Crystal record: Sn2HfGeN4 (Cm)

The starting structure is that of SnGeN2 (Ima2), with 1/2 of the Ge replaced by Hf in one ordered arrangement.

How was it computed?
The geometry is from PBE (VASP, 520 eV cutoff) under symmetry constraints. Single-point runs followed with the hybrid HSE06@PBE (GPAW). Values from the machine-learned potential PET-OMat-S follow a separate relaxation.

Computing times, on virtual CPUs of a shared server
Method | k-points | One run
PBE (VASP) | 7×7×8 | not given
GLLB-SC (GPAW) | 7×7×8 | 3.4 min on 4 CPUs
HSE06@PBE (GPAW) | 4×4×4 | 4.3 min on 6 CPUs
PET-OMat-S | n/a | under 1 s on 1 CPU
One run is the wall time to compute the 8-atom cell from scratch, at fixed geometry with those k-points, plus any analysis of its bands, orbitals and charges, which differs between methods.

The HSE06@PBE k-mesh misses a band edge, which was reached by a step of 0.31 eV along the PBE bands. In PBE, the conduction edge lies off the points of symmetry and was only roughly located, which at times puts the electron mass 10% or more off. In PBE, the valence edge lies off the points of symmetry and was only roughly located, which at times puts the hole mass 10% or more off.

Where are the atoms?
The crystal is monoclinic (Cm). Its primitive cell in extended XYZ format, in Å:
8
Lattice="-1.8874 2.9488 -4.3761 -1.8874 -2.9488 -4.3761 -2.9979 0 4.4139" pbc="T T T"
N -4.95 0 -5.323
N -1.068 0 0.09
N -5.596 1.409 -2.572
N -5.596 -1.409 -2.572
Ge -5.996 0 -3.802
Sn -2.256 0 -1.883
Sn -2.721 0 -5.178
Hf -2.293 0 1.718

Hf has 4 N at 2.04 to 2.09 Å; Sn has 3 N at 2.23 to 2.30 Å; Ge has 4 N at 1.85 to 1.91 Å.

What does the calculation predict?
Property | Method and value
Band gap (eV) | PBE gives 1.32, HSE06@PBE gives 1.91
Formation energy (eV/atom) | PBE gives −0.322, PET-OMat-S gives −0.361
Volume per atom (Å³) | PBE gives 15.81, PET-OMat-S gives 15.88
Bulk modulus (GPa) | PET-OMat-S gives 83
Harmonic-mean electron mass (m_e) | PBE gives 0.526
Harmonic-mean hole mass (m_e) | PBE gives 0.59

In PBE the gap is indirect; the valence edge is mainly N p and Sn s.

What is known of its stability?
At 0 K, PET-OMat-S finds no imaginary vibration in a supercell of 64 atoms.